Relaxed structures: Pb3ZrTi2O9

In Pb3ZrTi2O9, one O atom in 18 (site 6 of 6) was replaced by N, F or Cl. All runs used one cell of 30 atoms, in which the atoms and the lattice relaxed.

N substituting for O (site 6 of 6) in Pb3ZrTi2O9 (P4mm), 1 in 18, relaxed in PBE:
30
Lattice="-3.8939 3.8939 0 -3.8939 -3.8939 0 3.8939 0 14.2624" pbc="T T T"
N -1.947 1.947 0.029
Pb -3.894 0 0.706
Pb 0 0 0.706
O -3.878 -1.947 2.279
O -5.841 0.016 2.279
O -1.947 -0.016 2.279
O -3.91 1.947 2.279
Ti -1.947 1.947 2.69
Ti -1.947 -1.947 2.765
O -1.947 1.947 4.44
O -1.947 -1.947 4.51
Pb -3.894 0 5.304
Pb 0 0 5.304
O -3.898 -1.947 6.9
O -5.841 -0.004 6.9
O -1.947 0.004 6.9
O -3.89 1.947 6.9
Zr -1.947 -1.947 7.587
Zr -1.947 1.947 7.606
O -1.947 -1.947 9.517
O -1.947 1.947 9.541
Pb -3.894 0 10.412
Pb 0 0 10.412
O -0.001 -1.947 11.963
O -1.947 -0.001 11.963
O 1.947 0.001 11.963
O 0.001 1.947 11.963
Ti -1.947 -1.947 12.445
Ti -1.947 1.947 12.406
O -1.947 1.947 14.149

F substituting for O (site 6 of 6) in Pb3ZrTi2O9 (P4mm), 1 in 18, spin-polarized, relaxed in PBE:
30
Lattice="-4.0136 4.0136 0 -4.0136 -4.0136 0 4.0136 0 12.8976" pbc="T T T"
O -2.007 -2.007 0.016
Pb -4.014 0 0.585
Pb 0 0 0.585
O -4.032 -2.007 2.088
O -6.02 -0.018 2.088
O -2.007 0.018 2.088
O -3.995 2.007 2.088
Ti -2.007 -2.007 2.402
Ti -2.007 2.007 2.478
O -2.007 -2.007 4.181
O -2.007 2.007 4.238
Pb -4.014 0 4.702
Pb 0 0 4.702
O -4.005 -2.007 6.308
O -6.02 0.008 6.308
O -2.007 -0.008 6.308
O -4.022 2.007 6.308
Zr -2.007 -2.007 6.804
Zr -2.007 2.007 6.815
O -2.007 -2.007 8.817
O -2.007 2.007 8.765
Pb -4.014 0 9.341
Pb 0 0 9.341
Ti -2.007 -2.007 10.847
O -0.012 -2.007 10.819
O -2.007 -0.012 10.819
O 2.007 0.012 10.819
O 0.012 2.007 10.819
Ti -2.007 2.007 11.133
F -2.007 -2.007 12.859
